Relaxed structures: In2Al2P3As

In In2Al2P3As, one Al atom in 8 was replaced by Si or Zn. All runs used one cell of 32 atoms, in which the atoms and the lattice relaxed.

In2Al2P3As (Fmm2), relaxed in BEEF-vdW (VASP):
{"group": "Fmm2", "cell": {"a": 8.161, "b": 8.197, "c": 11.608}, "sites": [["Al", "8c", 0, 0.2431, 0.7478], ["As", "4a", 0, 0, 0.3629], ["In", "8d", 0.2446, 0, 0.0024], ["P", "4a", 0, 0, 0.863], ["P", "8b", 0.25, 0.25, 0.1368]]}

In2Al2P3As (Fmm2), relaxed in r2SCAN+D4 (our DFT code):
{"group": "Fmm2", "cell": {"a": 8.064, "b": 8.093, "c": 11.443}, "sites": [["Al", "8c", 0, 0.2442, 0.7481], ["As", "4a", 0, 0, 0.3636], ["In", "8d", 0.245, 0, 0.0022], ["P", "4a", 0, 0, 0.8637], ["P", "8b", 0.25, 0.25, 0.136]]}

In2Al2P3As (Fmm2), relaxed in LDA (CP2K):
{"group": "Fmm2", "cell": {"a": 8.016, "b": 8.047, "c": 11.344}, "sites": [["Al", "8c", 0, 0.2441, 0.2519], ["As", "4a", 0, 0, 0.6363], ["In", "8d", 0.2448, 0, 0.9978], ["P", "4a", 0, 0, 0.1362], ["P", "8b", 0.25, 0.25, 0.3641]]}

Si substituting for Al in In2Al2P3As (Fmm2), 1 in 8, relaxed in r2SCAN (our DFT code):
32
Lattice="0 8.1717 -0.0066 8.038 4.0812 5.7158 8.038 4.0905 -5.7224" pbc="T T T"
P 6.031 6.129 -4.178
P 10.051 6.126 -4.194
P 10.032 10.216 -4.188
P 5.941 10.233 -4.122
Al 8.044 6.18 -2.894
Al 8.026 10.173 -2.855
Si 4.019 2.108 -2.807
P 4.019 4.075 -1.613
As 8.058 4.104 -1.555
As 4.019 8.166 -1.615
P 8.049 8.164 -1.568
As 12.057 8.172 -1.596
P 12.057 12.261 -1.585
In 2.048 4.081 0.016
In 5.99 4.081 0.016
In 1.969 8.164 0.009
In 6.069 8.164 0.009
In 10.033 8.175 0.028
In 14.081 8.175 0.028
In 10.117 12.261 0.045
In 13.997 12.261 0.045
P 6.044 6.126 1.534
P 6.025 10.208 1.522
P 10.045 10.21 1.538
P 10.135 6.143 1.6
Al 4.019 6.178 2.824
Al 12.057 10.147 2.816
Al 4.019 10.159 2.815
Al 8.032 10.261 2.821
Al 8.05 6.083 2.867
P 8.027 12.246 4.148
As 8.018 8.185 4.161

Si substituting for Al in In2Al2P3As (Fmm2), 1 in 8, relaxed in PBEsol (our DFT code):
32
Lattice="0 8.1556 -0.0085 8.0194 4.0718 5.6869 8.0194 4.0838 -5.6954" pbc="T T T"
P 6.018 6.116 -4.161
P 10.027 6.113 -4.179
P 10.009 10.197 -4.176
P 5.927 10.218 -4.106
Al 8.027 6.17 -2.881
Si 4.01 2.106 -2.795
Al 8.008 10.153 -2.844
P 4.01 4.064 -1.6
P 8.032 8.149 -1.559
As 4.01 8.156 -1.611
As 12.029 8.157 -1.593
P 12.029 12.238 -1.574
As 8.044 4.098 -1.544
In 2.043 4.07 0.017
In 5.976 4.07 0.017
In 1.963 8.147 0.006
In 6.057 8.147 0.006
In 10.011 8.158 0.026
In 14.048 8.158 0.026
In 10.098 12.238 0.05
In 13.961 12.238 0.05
P 6.029 6.113 1.519
P 6.011 10.185 1.508
P 10.021 10.188 1.526
P 10.112 6.135 1.589
Al 4.01 6.169 2.806
Al 4.01 10.134 2.798
Al 12.029 10.122 2.798
Al 8.012 10.241 2.806
Al 8.031 6.07 2.851
As 7.995 8.169 4.143
P 8.006 12.221 4.128

Si substituting for Al in In2Al2P3As (Fmm2), 1 in 8, relaxed in BEEF-vdW (VASP):
32
Lattice="0 8.2477 -0.0157 8.1307 4.1129 5.7927 8.1307 4.1348 -5.8083" pbc="T T T"
P 6.101 6.192 -4.23
P 10.166 6.187 -4.243
P 6.014 10.34 -4.187
P 10.147 10.312 -4.24
Si 4.065 2.135 -2.864
Al 8.136 6.25 -2.944
Al 8.115 10.263 -2.914
P 4.065 4.112 -1.646
As 8.148 4.145 -1.595
As 4.065 8.246 -1.641
P 8.135 8.246 -1.61
As 12.196 8.252 -1.634
P 12.196 12.377 -1.631
In 2.071 4.114 0.013
In 6.06 4.114 0.013
In 1.986 8.233 0.008
In 6.144 8.233 0.008
In 10.139 8.254 0.013
In 14.253 8.254 0.013
In 10.234 12.375 0.027
In 14.158 12.375 0.027
P 6.095 10.3 1.55
P 6.114 6.177 1.569
P 10.247 6.205 1.622
P 10.161 10.305 1.562
Al 4.065 10.242 2.844
Al 12.196 10.231 2.842
Al 8.125 10.363 2.849
Al 8.147 6.128 2.894
Al 4.065 6.237 2.853
As 8.113 8.258 4.198
P 8.126 12.359 4.182

Si substituting for Al in In2Al2P3As (Fmm2), 1 in 8, relaxed in r2SCAN+D4 (our DFT code):
32
Lattice="0 8.1454 -0.0068 8.0124 4.0679 5.6943 8.0124 4.0775 -5.7011" pbc="T T T"
P 6.013 6.109 -4.162
P 10.019 6.107 -4.179
P 10.001 10.183 -4.174
P 5.923 10.2 -4.106
Al 8.019 6.16 -2.883
Si 4.006 2.1 -2.795
Al 8.001 10.141 -2.845
P 4.006 4.062 -1.608
As 4.006 8.14 -1.611
P 8.024 8.138 -1.562
As 12.019 8.146 -1.59
P 12.019 12.222 -1.579
As 8.033 4.091 -1.549
In 2.043 4.067 0.015
In 5.97 4.067 0.015
In 1.963 8.138 0.009
In 6.049 8.138 0.009
In 10.001 8.148 0.028
In 14.036 8.148 0.028
In 10.085 12.222 0.045
In 13.952 12.222 0.045
P 6.024 6.106 1.527
P 6.006 10.175 1.516
P 10.012 10.177 1.532
P 10.102 6.123 1.595
Al 4.006 6.158 2.813
Al 4.006 10.127 2.805
Al 12.019 10.115 2.805
Al 8.006 10.228 2.811
Al 8.024 6.063 2.856
As 7.992 8.159 4.145
P 8.001 12.206 4.132

Si substituting for Al in In2Al2P3As (Fmm2), 1 in 8, relaxed in HSE06 (our DFT code):
32
Lattice="0 8.1564 -0.0114 8.0458 4.0702 5.7132 8.0458 4.0862 -5.7246" pbc="T T T"
P 6.037 6.124 -4.178
P 10.061 6.116 -4.197
P 10.044 10.196 -4.193
P 5.953 10.221 -4.131
Al 8.053 6.173 -2.897
Al 8.035 10.153 -2.866
Si 4.023 2.108 -2.823
P 4.023 4.065 -1.616
As 8.063 4.098 -1.557
As 4.023 8.157 -1.614
P 8.057 8.152 -1.567
As 12.069 8.158 -1.592
P 12.069 12.239 -1.586
In 2.053 4.07 0.009
In 5.993 4.07 0.009
In 1.972 8.143 0.004
In 6.074 8.143 0.004
In 10.04 8.162 0.024
In 14.097 8.162 0.024
In 10.122 12.238 0.032
In 14.015 12.238 0.032
P 6.047 6.11 1.531
P 6.031 10.186 1.517
P 10.054 10.194 1.535
P 10.139 6.135 1.593
Al 4.023 6.162 2.819
Al 4.023 10.138 2.811
Al 12.069 10.125 2.815
Al 8.038 10.243 2.817
Al 8.057 6.067 2.859
P 8.035 12.222 4.146
As 8.028 8.168 4.156

Si substituting for Al in In2Al2P3As (Fmm2), 1 in 8, relaxed in LDA (CP2K):
32
Lattice="0 8.0987 -0.0087 7.9634 4.0432 5.6497 7.9634 4.0555 -5.6584" pbc="T T T"
P 5.976 6.073 -4.131
P 9.957 6.07 -4.148
P 5.888 10.147 -4.08
P 9.939 10.126 -4.147
Al 7.97 6.125 -2.862
Si 3.982 2.092 -2.777
Al 7.952 10.084 -2.825
P 3.982 4.037 -1.592
As 3.982 8.096 -1.6
P 7.976 8.093 -1.553
As 11.945 8.101 -1.586
P 11.945 12.152 -1.569
As 7.987 4.069 -1.536
In 2.029 4.04 0.016
In 5.934 4.04 0.016
In 1.948 8.091 0.006
In 6.015 8.091 0.006
In 9.941 8.101 0.025
In 13.949 8.101 0.025
In 10.028 12.151 0.048
In 13.862 12.151 0.048
P 5.988 6.071 1.511
P 5.97 10.113 1.501
P 9.951 10.116 1.519
P 10.039 6.092 1.579
Al 7.975 6.029 2.834
Al 3.982 6.125 2.787
Al 3.982 10.065 2.78
Al 11.945 10.053 2.779
Al 7.957 10.168 2.787
As 7.939 8.113 4.114
P 7.95 12.136 4.097

Zn substituting for Al in In2Al2P3As (Fmm2), 1 in 8, relaxed in r2SCAN (our DFT code):
32
Lattice="0 8.1048 0.0058 8.0569 4.0564 5.7701 8.0569 4.0483 -5.7643" pbc="T T T"
P 6.038 6.07 -4.2
P 10.07 6.073 -4.2
P 6.047 10.121 -4.194
P 10.073 10.129 -4.179
Al 4.028 6.031 -2.873
Al 8.051 6.121 -2.903
Al 8.041 10.081 -2.911
As 8.044 4.045 -1.574
P 4.028 4.051 -1.567
As 4.028 8.125 -1.591
P 8.045 8.104 -1.572
As 12.085 8.099 -1.556
P 12.085 12.157 -1.553
In 2.076 4.065 0.03
In 5.981 4.065 0.03
In 2.001 8.096 0.026
In 6.056 8.096 0.026
In 10.015 8.083 0.043
In 14.155 8.083 0.043
In 10.098 12.172 0.045
In 14.073 12.172 0.045
P 6.041 6.081 1.586
P 10.067 6.073 1.571
P 6.044 10.13 1.57
P 10.076 10.126 1.57
Zn 12.085 6.163 2.842
Al 8.073 6.032 2.853
Al 4.028 6.128 2.88
Al 4.028 10.085 2.869
Al 8.063 10.178 2.867
As 8.07 8.101 4.196
P 8.069 12.16 4.198

Zn substituting for Al in In2Al2P3As (Fmm2), 1 in 8, relaxed in PBEsol (our DFT code):
32
Lattice="0 8.0836 0.0058 8.0321 4.0458 5.7439 8.0321 4.0378 -5.7381" pbc="T T T"
P 6.017 6.053 -4.185
P 10.038 6.057 -4.186
P 6.016 10.094 -4.171
P 10.041 10.103 -4.164
Al 4.016 6.014 -2.856
Al 8.025 6.108 -2.891
Al 8.013 10.052 -2.9
P 4.016 4.031 -1.562
As 8.019 4.034 -1.565
As 4.016 8.117 -1.592
P 8.02 8.083 -1.56
As 12.048 8.077 -1.546
P 12.048 12.126 -1.541
In 2.073 4.055 0.032
In 5.959 4.055 0.032
In 1.997 8.074 0.025
In 6.035 8.074 0.025
In 9.983 8.06 0.045
In 14.114 8.06 0.045
In 10.067 12.141 0.047
In 14.029 12.141 0.047
P 6.023 6.065 1.574
P 10.048 6.057 1.567
P 6.026 10.103 1.558
P 10.047 10.099 1.559
Al 8.051 6.014 2.838
Zn 12.048 6.152 2.828
Al 4.016 6.114 2.867
Al 4.016 10.057 2.854
Al 8.039 10.154 2.853
As 8.045 8.08 4.179
P 8.044 12.128 4.184

Zn substituting for Al in In2Al2P3As (Fmm2), 1 in 8, relaxed in BEEF-vdW (VASP):
32
Lattice="0 8.1844 0.008 8.1386 4.0978 5.8404 8.1386 4.0866 -5.8324" pbc="T T T"
P 6.098 6.127 -4.239
P 10.171 6.132 -4.237
P 6.124 10.217 -4.241
P 10.177 10.227 -4.211
Al 4.069 6.081 -2.912
Al 8.131 6.189 -2.94
Al 8.127 10.17 -2.949
P 4.069 4.102 -1.58
As 4.069 8.196 -1.608
P 8.125 8.183 -1.599
As 12.208 8.178 -1.58
As 8.123 12.267 -1.596
P 12.208 12.277 -1.578
In 2.098 4.108 0.039
In 6.041 4.108 0.039
In 2.015 8.175 0.035
In 6.123 8.175 0.035
In 10.11 8.164 0.044
In 14.306 8.164 0.044
In 10.201 12.289 0.047
In 14.215 12.289 0.047
P 6.1 6.141 1.621
P 10.153 6.13 1.592
P 6.106 10.23 1.604
P 10.179 10.225 1.601
Al 8.15 6.083 2.883
Al 4.069 6.199 2.915
Zn 12.208 6.237 2.867
Al 4.069 10.178 2.901
Al 8.146 10.287 2.9
As 8.154 8.18 4.237
P 8.152 12.281 4.241

Zn substituting for Al in In2Al2P3As (Fmm2), 1 in 8, relaxed in r2SCAN+D4 (our DFT code):
32
Lattice="0 8.0796 0.0069 8.0297 4.0446 5.7515 8.0297 4.035 -5.7446" pbc="T T T"
P 6.017 6.049 -4.186
P 10.036 6.054 -4.185
P 6.025 10.088 -4.178
P 10.039 10.097 -4.163
Al 4.015 6.013 -2.862
Al 8.023 6.102 -2.892
Al 8.014 10.049 -2.9
P 4.015 4.037 -1.563
As 8.017 4.032 -1.569
As 4.015 8.101 -1.587
P 8.018 8.078 -1.566
As 12.045 8.073 -1.55
P 12.045 12.119 -1.547
In 2.069 4.053 0.031
In 5.96 4.053 0.031
In 1.995 8.072 0.027
In 6.035 8.072 0.027
In 9.982 8.058 0.044
In 14.107 8.058 0.044
In 10.064 12.134 0.047
In 14.025 12.134 0.047
P 6.021 6.062 1.581
P 10.034 6.053 1.567
P 6.024 10.099 1.566
P 10.042 10.094 1.566
Al 8.046 6.014 2.845
Zn 12.045 6.146 2.834
Al 4.015 6.109 2.872
Al 4.015 10.055 2.861
Al 8.036 10.147 2.859
As 8.042 8.076 4.182
P 8.041 12.123 4.186

Zn substituting for Al in In2Al2P3As (Fmm2), 1 in 8, relaxed in HSE06 (our DFT code):
32
Lattice="0 8.101 0.003 8.0679 4.0526 5.7652 8.0679 4.0485 -5.7622" pbc="T T T"
P 6.046 6.07 -4.202
P 10.083 6.073 -4.201
P 6.068 10.12 -4.204
P 10.088 10.126 -4.178
Al 4.034 6.025 -2.876
Al 8.062 6.121 -2.904
Al 8.056 10.075 -2.916
As 8.054 4.043 -1.572
P 4.034 4.058 -1.553
As 4.034 8.111 -1.579
P 8.055 8.101 -1.571
As 12.102 8.096 -1.553
P 12.102 12.153 -1.551
In 2.076 4.064 0.03
In 5.992 4.064 0.03
In 2 8.09 0.024
In 6.068 8.09 0.024
In 10.026 8.082 0.036
In 14.177 8.082 0.036
In 10.11 12.165 0.037
In 14.093 12.165 0.037
P 6.047 6.078 1.584
P 10.068 6.072 1.559
P 6.052 10.125 1.564
P 10.09 10.123 1.563
Al 8.08 6.026 2.846
Zn 12.102 6.156 2.834
Al 4.034 6.126 2.875
Al 4.034 10.078 2.861
Al 8.074 10.173 2.862
As 8.082 8.096 4.193
P 8.08 12.154 4.194

Zn substituting for Al in In2Al2P3As (Fmm2), 1 in 8, relaxed in LDA (CP2K):
32
Lattice="0 8.0212 0.0059 7.9795 4.0147 5.7068 7.9795 4.0065 -5.7008" pbc="T T T"
P 5.978 6.006 -4.154
P 9.973 6.009 -4.155
P 5.976 10.017 -4.141
P 9.974 10.025 -4.132
Al 7.973 6.058 -2.871
Al 7.959 9.976 -2.88
Al 3.99 5.969 -2.839
P 3.99 4.001 -1.552
As 7.966 4.002 -1.555
P 7.967 8.02 -1.553
As 3.99 8.055 -1.582
As 11.969 8.015 -1.537
P 11.969 12.032 -1.534
In 2.059 4.023 0.031
In 5.921 4.023 0.031
In 1.983 8.011 0.024
In 5.996 8.011 0.024
In 9.917 7.999 0.042
In 14.022 7.999 0.042
In 10.002 12.046 0.045
In 13.936 12.046 0.045
P 5.985 6.018 1.569
P 9.983 6.01 1.56
P 5.986 10.024 1.552
P 9.981 10.021 1.553
Al 8 5.97 2.82
Al 3.99 6.066 2.848
Zn 11.969 6.105 2.807
Al 3.99 9.98 2.836
Al 7.986 10.073 2.836
As 7.993 8.017 4.152
P 7.992 12.035 4.154
